Relaxed structures: AlGaAs2

The Ga and Al atoms of AlGaAs2 were arranged in different patterns on the sites that they share. All patterns used one cell of 16 atoms with 8 of these sites, and the atoms and the lattice relaxed.

AlGaAs2 (Ima2), relaxed in PBE (VASP):
{"group": "Ima2", "cell": {"a": 8.118, "b": 8.117, "c": 11.483}, "sites": [["Al", "4a", 0, 0, 0.9997], ["Al", "4b", 0.25, 0.7493, 0.25], ["As", "4b", 0.25, 0.5007, 0.3755], ["As", "4b", 0.25, 0.5009, 0.8746], ["As", "8c", 0.0008, 0.7492, 0.625], ["Ga", "4a", 0, 0, 0.5002], ["Ga", "4b", 0.25, 0.2499, 0.75]]}

AlGaAs2 (F-43m), relaxed in PBE (VASP):
{"group": "F-43m", "cell": {"a": 11.481}, "sites": [["Al", "16e", 0.1248, 0.1248, 0.8752], ["As", "4a", 0, 0, 0], ["As", "4b", 0, 0, 0.5], ["As", "24g", 0.0008, 0.25, 0.75], ["Ga", "16e", 0.1252, 0.1252, 0.3748]]}
